Relaxed structures: AgCuAl3

Films of AgCuAl3 with (11-20) faces were cut to different thicknesses. Each has the bulk's composition, and bare surfaces. The in-plane lattice was held at the bulk's, and all atoms relaxed.

AgCuAl3 (P3m1), relaxed in PBE+D3(BJ) (CP2K):
{"group": "P3m1", "cell": {"a": 4.2, "c": 5.203}, "sites": [["Ag", "1c", "2/3", "1/3", 0.8282], ["Al", "1a", 0, 0, 0.6311], ["Al", "1b", "1/3", "2/3", 0.0399], ["Al", "1c", "2/3", "1/3", 0.341], ["Cu", "1a", 0, 0, 0.1598]]}

The (11-20) surface of AgCuAl3 (P3m1), 4.2 Å film, relaxed in PBEsol (VASP):
10
Lattice="5.1907 0 0 0 7.3025 0 0 0 15.108" pbc="T T F"
Ag 0.79 1.197 6.335
Al 5.111 3.714 6.388
Al 3.391 1.148 6.65
Al 1.841 6.07 6.6
Cu 4.439 6.126 6.567
Al 1.841 2.419 8.508
Cu 4.439 2.475 8.541
Al 3.391 4.8 8.458
Al 5.111 0.063 8.72
Ag 0.79 4.849 8.773

The (11-20) surface of AgCuAl3 (P3m1), 4.2 Å film, relaxed in PBE+D3(BJ) (CP2K):
10
Lattice="5.2031 0 0 0 7.2737 0 0 0 15.108" pbc="T T F"
Ag 0.81 1.202 6.271
Al 5.11 3.704 6.38
Cu 4.439 6.099 6.535
Al 3.409 1.162 6.638
Al 1.841 6.017 6.584
Al 1.841 2.38 8.524
Al 3.409 4.799 8.47
Cu 4.439 2.462 8.573
Al 5.11 0.067 8.728
Ag 0.81 4.839 8.837

The (11-20) surface of AgCuAl3 (P3m1), 6.3 Å film, relaxed in PBEsol (VASP):
15
Lattice="5.1907 0 0 0 7.3025 0 0 0 17.2161" pbc="T T F"
Al 4.903 3.682 6.284
Ag 0.824 1.221 6.418
Al 1.908 6.067 6.478
Cu 4.463 6.095 6.544
Al 3.419 1.182 6.553
Al 5.039 0.028 8.608
Al 1.942 2.407 8.608
Cu 4.463 2.508 8.608
Ag 0.831 4.799 8.608
Al 3.407 4.881 8.608
Al 3.419 1.182 10.663
Al 1.908 6.067 10.738
Cu 4.463 6.095 10.672
Ag 0.824 1.221 10.798
Al 4.903 3.682 10.932

The (11-20) surface of AgCuAl3 (P3m1), 6.3 Å film, relaxed in PBE+D3(BJ) (CP2K):
15
Lattice="5.2031 0 0 0 7.2737 0 0 0 17.2161" pbc="T T F"
Al 4.872 3.67 6.24
Ag 0.853 1.225 6.363
Al 1.92 6.015 6.447
Cu 4.46 6.074 6.543
Al 3.443 1.185 6.553
Al 5.071 0.047 8.608
Al 1.948 2.377 8.608
Cu 4.459 2.508 8.608
Ag 0.842 4.779 8.608
Al 3.414 4.866 8.608
Al 3.443 1.185 10.663
Cu 4.46 6.074 10.673
Al 1.92 6.015 10.769
Ag 0.853 1.225 10.853
Al 4.872 3.67 10.976

The (11-20) surface of AgCuAl3 (P3m1), 8.4 Å film, relaxed in PBEsol (VASP):
20
Lattice="5.1907 0 0 0 7.3025 0 0 0 19.3241" pbc="T T F"
Al 4.966 3.679 6.308
Ag 0.831 1.215 6.359
Al 1.879 6.052 6.446
Al 3.429 1.175 6.491
Cu 4.442 6.079 6.512
Al 4.959 0.033 8.546
Al 1.936 2.405 8.509
Cu 4.437 2.49 8.626
Al 3.412 4.886 8.571
Ag 0.854 4.847 8.661
Ag 0.854 1.196 10.663
Cu 4.437 6.141 10.698
Al 3.412 1.235 10.753
Al 4.959 3.684 10.778
Al 1.936 6.056 10.815
Cu 4.442 2.428 12.812
Al 3.429 4.826 12.834
Al 1.879 2.401 12.878
Al 4.966 0.027 13.016
Ag 0.831 4.867 12.965

The (11-20) surface of AgCuAl3 (P3m1), 8.4 Å film, relaxed in PBE+D3(BJ) (CP2K):
20
Lattice="5.2031 0 0 0 7.2737 0 0 0 19.3241" pbc="T T F"
Ag 0.86 1.21 6.303
Al 4.935 3.662 6.278
Al 1.89 5.988 6.413
Al 3.451 1.185 6.483
Cu 4.444 6.062 6.482
Al 4.958 0.041 8.53
Al 1.95 2.381 8.499
Cu 4.441 2.498 8.632
Al 3.422 4.877 8.576
Ag 0.868 4.827 8.664
Ag 0.868 1.19 10.66
Al 3.422 1.24 10.748
Cu 4.441 6.135 10.692
Al 4.958 3.678 10.794
Al 1.95 6.018 10.825
Cu 4.444 2.425 12.843
Al 3.451 4.822 12.841
Al 1.89 2.351 12.911
Al 4.935 0.025 13.047
Ag 0.86 4.847 13.021
